Relaxed structures: Ag5Cu3

Biaxial strain was applied to Ag5Cu3 in the (001) plane. Positive strain is tensile. Indices refer to the conventional cell of the ordered crystal (P2/m). On the tetragonal axes of the simpler crystal in which Cu and Ag aren't told apart, (001) is of the type {102}. The atoms and the rest of the lattice relaxed, so that the only stress is the imposed one.

Ag5Cu3 (P2/m), relaxed in PBEsol:
{"group": "P2/m", "cell": {"a": 6.859, "b": 2.798, "c": 6.904, "beta": 117.37}, "sites": [["Ag", "1g", 0.5, 0, 0.5], ["Ag", "2m", 0.2151, 0, 0.6987], ["Ag", "2n", 0.3628, 0.5, 0.1016], ["Cu", "1a", 0, 0, 0], ["Cu", "2n", 0.1263, 0.5, 0.3327]]}

Ag5Cu3 (P2/m), -0.8% biaxial strain in the (001) plane, relaxed in r2SCAN:
{"group": "P2/m", "cell": {"a": 6.879, "b": 2.802, "c": 6.989, "beta": 116.7}, "sites": [["Ag", "1g", 0.5, 0, 0.5], ["Ag", "2m", 0.2134, 0, 0.6965], ["Ag", "2n", 0.3628, 0.5, 0.1009], ["Cu", "1a", 0, 0, 0], ["Cu", "2n", 0.1267, 0.5, 0.3298]]}

Ag5Cu3 (P2/m), -0.8% biaxial strain in the (001) plane, relaxed in PBEsol:
{"group": "P2/m", "cell": {"a": 6.803, "b": 2.776, "c": 6.904, "beta": 116.21}, "sites": [["Ag", "1g", 0.5, 0, 0.5], ["Ag", "2m", 0.2149, 0, 0.7], ["Ag", "2n", 0.3638, 0.5, 0.1028], ["Cu", "1a", 0, 0, 0], ["Cu", "2n", 0.1276, 0.5, 0.3335]]}

Ag5Cu3 (P2/m), +0.8% biaxial strain in the (001) plane, relaxed in r2SCAN:
{"group": "P2/m", "cell": {"a": 6.992, "b": 2.847, "c": 6.995, "beta": 118.93}, "sites": [["Ag", "1g", 0.5, 0, 0.5], ["Ag", "2m", 0.2153, 0, 0.695], ["Ag", "2n", 0.3602, 0.5, 0.0986], ["Cu", "1a", 0, 0, 0], ["Cu", "2n", 0.1232, 0.5, 0.3288]]}

Ag5Cu3 (P2/m), +0.8% biaxial strain in the (001) plane, relaxed in PBEsol:
{"group": "P2/m", "cell": {"a": 6.913, "b": 2.821, "c": 6.914, "beta": 118.55}, "sites": [["Ag", "1g", 0.5, 0, 0.5], ["Ag", "2m", 0.3022, 0, 0.784], ["Ag", "2n", 0.1004, 0.5, 0.3616], ["Cu", "1a", 0, 0, 0], ["Cu", "2n", 0.332, 0.5, 0.1246]]}

Ag5Cu3 (P2/m), +1.6% biaxial strain in the (001) plane, relaxed in r2SCAN:
{"group": "P2/m", "cell": {"a": 6.969, "b": 2.87, "c": 7.033, "beta": 119.54}, "sites": [["Ag", "1d", 0.5, 0, 0], ["Ag", "2m", 0.2181, 0, 0.5241], ["Ag", "2n", 0.3578, 0.5, 0.2612], ["Cu", "1a", 0, 0, 0], ["Cu", "2n", 0.1195, 0.5, 0.792]]}

Ag5Cu3 (P2/m), +1.6% biaxial strain in the (001) plane, relaxed in PBEsol:
{"group": "P2/m", "cell": {"a": 6.922, "b": 2.843, "c": 6.958, "beta": 119.7}, "sites": [["Ag", "1d", 0.5, 0, 0], ["Ag", "2m", 0.2186, 0, 0.5222], ["Ag", "2n", 0.3593, 0.5, 0.261], ["Cu", "1a", 0, 0, 0], ["Cu", "2n", 0.1209, 0.5, 0.7905]]}

Ag5Cu3 (P2/m), +1.6% biaxial strain in the (001) plane, other dimensions held, relaxed in r2SCAN:
{"group": "P2/m", "cell": {"a": 7.004, "b": 2.87, "c": 7.047, "beta": 118.04}, "sites": [["Ag", "1g", 0.5, 0, 0.5], ["Ag", "2m", 0.3047, 0, 0.7868], ["Ag", "2n", 0.0993, 0.5, 0.3604], ["Cu", "1a", 0, 0, 0], ["Cu", "2n", 0.3294, 0.5, 0.1253]]}

Ag5Cu3 (P2/m), +1.6% biaxial strain in the (001) plane, other dimensions held, relaxed in PBEsol:
{"group": "P2/m", "cell": {"a": 6.927, "b": 2.843, "c": 6.969, "beta": 117.74}, "sites": [["Ag", "1g", 0.5, 0, 0.5], ["Ag", "2m", 0.3018, 0, 0.7856], ["Ag", "2n", 0.1011, 0.5, 0.3617], ["Cu", "1a", 0, 0, 0], ["Cu", "2n", 0.3327, 0.5, 0.1263]]}
